Relaxed structures: Mo2GaC

In Mo2GaC, one Ga atom in 8 was replaced by Co or Cu. All runs used one cell of 32 atoms, in which the atoms and the lattice relaxed.

Co substituting for Ga in Mo2GaC (P63/mmc), 1 in 8, spin-polarized, relaxed in r2SCAN:
{"group": "P-6m2", "cell": {"a": 6.075, "c": 13.163}, "sites": [["C", "2h", "1/3", "2/3", 0.2478], ["C", "6n", 0.3339, 0.167, 0.2501], ["Co", "1a", 0, 0, 0], ["Ga", "1f", "2/3", "1/3", 0.5], ["Ga", "3j", 0.5014, 0.0029, 0], ["Ga", "3k", 0.1668, 0.3337, 0.5], ["Mo", "2g", 0, 0, 0.339], ["Mo", "2i", "2/3", "1/3", 0.1617], ["Mo", "6n", 0.0027, 0.5013, 0.3393], ["Mo", "6n", 0.1656, 0.3313, 0.1601]]}

Co substituting for Ga in Mo2GaC (P63/mmc), 1 in 8, spin-polarized, relaxed in PBEsol:
{"group": "P-6m2", "cell": {"a": 6.034, "c": 13.106}, "sites": [["C", "2h", "1/3", "2/3", 0.2468], ["C", "6n", 0.3335, 0.1667, 0.2498], ["Co", "1a", 0, 0, 0], ["Ga", "1f", "2/3", "1/3", 0.5], ["Ga", "3j", 0.5012, 0.0024, 0], ["Ga", "3k", 0.1671, 0.3341, 0.5], ["Mo", "2g", 0, 0, 0.339], ["Mo", "2i", "2/3", "1/3", 0.1616], ["Mo", "6n", 0.0029, 0.5014, 0.3386], ["Mo", "6n", 0.1651, 0.3301, 0.1598]]}

Cu substituting for Ga in Mo2GaC (P63/mmc), 1 in 8, relaxed in r2SCAN:
{"group": "P-6m2", "cell": {"a": 6.09, "c": 13.116}, "sites": [["C", "2h", "1/3", "2/3", 0.2485], ["C", "6n", 0.3333, 0.1666, 0.2501], ["Cu", "1a", 0, 0, 0], ["Ga", "1f", "2/3", "1/3", 0.5], ["Ga", "3j", 0.5003, 0.0005, 0], ["Ga", "3k", 0.1669, 0.3338, 0.5], ["Mo", "2g", 0, 0, 0.3395], ["Mo", "2i", "2/3", "1/3", 0.1614], ["Mo", "6n", 0.0011, 0.5006, 0.3396], ["Mo", "6n", 0.1667, 0.3333, 0.1613]]}

Cu substituting for Ga in Mo2GaC (P63/mmc), 1 in 8, relaxed in PBEsol:
{"group": "P-6m2", "cell": {"a": 6.047, "c": 13.084}, "sites": [["C", "2h", "1/3", "2/3", 0.2484], ["C", "6n", 0.3332, 0.1666, 0.2501], ["Cu", "1a", 0, 0, 0], ["Ga", "1f", "2/3", "1/3", 0.5], ["Ga", "3j", 0.5004, 0.0009, 0], ["Ga", "3k", 0.167, 0.3339, 0.5], ["Mo", "2g", 0, 0, 0.3394], ["Mo", "2i", "2/3", "1/3", 0.1615], ["Mo", "6n", 0.0012, 0.5006, 0.3393], ["Mo", "6n", 0.1665, 0.333, 0.1611]]}
